Relaxed structures: HfAu2Zn

Films of HfAu2Zn with (110) faces were cut to different thicknesses. Each has the bulk's composition, and bare surfaces. The in-plane lattice was held at the bulk's, and all atoms relaxed.

HfAu2Zn (Fm-3m), relaxed in r2SCAN (our DFT code):
{"group": "Fm-3m", "cell": {"a": 6.538}, "sites": [["Au", "8c", 0.25, 0.25, 0.25], ["Hf", "4a", 0, 0, 0], ["Zn", "4b", 0, 0, 0.5]]}

HfAu2Zn (Fm-3m), relaxed in r2SCAN+SOC (our DFT code):
{"group": "Fm-3m", "cell": {"a": 6.526}, "sites": [["Au", "8c", 0.25, 0.25, 0.25], ["Hf", "4a", 0, 0, 0], ["Zn", "4b", 0, 0, 0.5]]}

The (110) surface of HfAu2Zn (Fm-3m), 4.6 Å film, relaxed in r2SCAN (our DFT code):
8
Lattice="4.623 0 0 0 6.5378 0 0 0 15.2975" pbc="T T F"
Au 0 1.755 6.24
Au 0 4.783 6.24
Zn 2.311 0 6.362
Hf 2.311 3.269 6.996
Hf 0 0 8.302
Zn 0 3.269 8.935
Au 2.311 1.514 9.057
Au 2.311 5.024 9.057

The (110) surface of HfAu2Zn (Fm-3m), 4.6 Å film, relaxed in PBEsol (our DFT code):
8
Lattice="4.5945 0 0 0 6.4975 0 0 0 15.2975" pbc="T T F"
Au 0 1.743 6.254
Au 0 4.755 6.254
Zn 2.297 0 6.398
Hf 2.297 3.249 6.985
Hf 0 0 8.312
Zn 0 3.249 8.899
Au 2.297 1.506 9.043
Au 2.297 4.992 9.043

The (110) surface of HfAu2Zn (Fm-3m), 4.6 Å film, relaxed in r2SCAN+SOC (our DFT code):
8
Lattice="4.6144 0 0 0 6.5258 0 0 0 15.2975" pbc="T T F"
Au 0 1.752 6.255
Au 0 4.774 6.255
Zn 2.307 0 6.368
Hf 2.307 3.263 6.986
Hf 0 0 8.311
Zn 0 3.263 8.93
Au 2.307 1.511 9.042
Au 2.307 5.015 9.042

The (110) surface of HfAu2Zn (Fm-3m), 4.6 Å film, relaxed in LDA (SIESTA):
8
Lattice="4.5348 0 0 0 6.4132 0 0 0 15.2975" pbc="T T F"
Au 0 1.681 6.317
Au 0 4.732 6.317
Zn 2.267 0 6.505
Hf 2.267 3.207 6.917
Hf 0 0 8.381
Zn 0 3.207 8.793
Au 2.267 1.525 8.98
Au 2.267 4.888 8.98

The (110) surface of HfAu2Zn (Fm-3m), 6.9 Å film, relaxed in r2SCAN (our DFT code):
12
Lattice="4.623 0 0 0 6.5378 0 0 0 17.5949" pbc="T T F"
Au 0 1.64 6.472
Hf 2.311 3.269 6.527
Au 0 4.898 6.472
Zn 2.311 0 6.641
Hf 0 0 8.797
Au 2.311 1.737 8.797
Zn 0 3.269 8.797
Au 2.311 4.801 8.797
Zn 2.311 0 10.954
Au 0 1.64 11.123
Hf 2.311 3.269 11.068
Au 0 4.898 11.123

The (110) surface of HfAu2Zn (Fm-3m), 6.9 Å film, relaxed in PBEsol (our DFT code):
12
Lattice="4.5945 0 0 0 6.4975 0 0 0 17.5949" pbc="T T F"
Au 0 1.63 6.498
Hf 2.297 3.249 6.526
Au 0 4.868 6.498
Zn 2.297 0 6.656
Hf 0 0 8.797
Au 2.297 1.73 8.797
Zn 0 3.249 8.797
Au 2.297 4.768 8.797
Zn 2.297 0 10.939
Au 0 1.63 11.097
Hf 2.297 3.249 11.069
Au 0 4.868 11.097

The (110) surface of HfAu2Zn (Fm-3m), 6.9 Å film, relaxed in r2SCAN+SOC (our DFT code):
12
Lattice="4.6144 0 0 0 6.5258 0 0 0 17.5949" pbc="T T F"
Au 0 1.642 6.488
Hf 2.307 3.263 6.518
Au 0 4.884 6.488
Zn 2.307 0 6.646
Hf 0 0 8.797
Au 2.307 1.744 8.797
Zn 0 3.263 8.797
Au 2.307 4.782 8.797
Zn 2.307 0 10.949
Au 0 1.642 11.107
Hf 2.307 3.263 11.077
Au 0 4.884 11.107

The (110) surface of HfAu2Zn (Fm-3m), 6.9 Å film, relaxed in LDA (SIESTA):
12
Lattice="4.5348 0 0 0 6.4132 0 0 0 17.5949" pbc="T T F"
Au 0 1.604 6.531
Au 0 4.809 6.531
Hf 2.267 3.207 6.568
Zn 2.267 0 6.675
Hf 0 0 8.797
Au 2.267 1.683 8.797
Zn 0 3.207 8.797
Au 2.267 4.731 8.797
Zn 2.267 0 10.92
Hf 2.267 3.207 11.027
Au 0 1.604 11.064
Au 0 4.809 11.064

The (110) surface of HfAu2Zn (Fm-3m), 9.2 Å film, relaxed in r2SCAN (our DFT code):
16
Lattice="4.623 0 0 0 6.5378 0 0 0 19.8924" pbc="T T F"
Au 0 1.694 6.297
Au 0 4.844 6.297
Zn 2.311 0 6.597
Hf 2.311 3.269 6.687
Hf 0 0 8.487
Zn 0 3.269 8.763
Au 2.311 1.681 8.957
Au 2.311 4.857 8.957
Au 0 1.588 10.935
Au 0 4.95 10.935
Zn 2.311 0 11.129
Hf 2.311 3.269 11.405
Hf 0 0 13.205
Zn 0 3.269 13.295
Au 2.311 1.575 13.595
Au 2.311 4.963 13.595

The (110) surface of HfAu2Zn (Fm-3m), 9.2 Å film, relaxed in PBEsol (our DFT code):
16
Lattice="4.5945 0 0 0 6.4975 0 0 0 19.8924" pbc="T T F"
Au 0 1.682 6.325
Au 0 4.815 6.325
Zn 2.297 0 6.62
Hf 2.297 3.249 6.716
Hf 0 0 8.5
Zn 0 3.249 8.741
Au 2.297 1.659 8.974
Au 2.297 4.839 8.974
Au 0 1.59 10.918
Au 0 4.907 10.918
Zn 2.297 0 11.151
Hf 2.297 3.249 11.392
Hf 0 0 13.177
Zn 0 3.249 13.273
Au 2.297 1.567 13.568
Au 2.297 4.931 13.568

The (110) surface of HfAu2Zn (Fm-3m), 9.2 Å film, relaxed in r2SCAN+SOC (our DFT code):
16
Lattice="4.6144 0 0 0 6.5258 0 0 0 19.8924" pbc="T T F"
Au 0 1.69 6.322
Au 0 4.836 6.322
Zn 2.307 0 6.6
Hf 2.307 3.263 6.678
Hf 0 0 8.506
Zn 0 3.263 8.774
Au 2.307 1.685 8.953
Au 2.307 4.841 8.953
Au 0 1.578 10.94
Au 0 4.948 10.94
Zn 2.307 0 11.118
Hf 2.307 3.263 11.386
Hf 0 0 13.215
Zn 0 3.263 13.293
Au 2.307 1.573 13.57
Au 2.307 4.953 13.57

The (110) surface of HfAu2Zn (Fm-3m), 9.2 Å film, relaxed in LDA (SIESTA):
16
Lattice="4.5348 0 0 0 6.4132 0 0 0 19.8924" pbc="T T F"
Au 0 1.637 6.432
Au 0 4.776 6.432
Zn 2.267 0 6.691
Hf 2.267 3.207 6.699
Hf 0 0 8.599
Zn 0 3.207 8.79
Au 2.267 1.64 8.933
Au 2.267 4.774 8.933
Au 0 1.567 10.959
Au 0 4.846 10.959
Zn 2.267 0 11.102
Hf 2.267 3.207 11.294
Hf 0 0 13.193
Zn 0 3.207 13.201
Au 2.267 1.569 13.461
Au 2.267 4.844 13.461
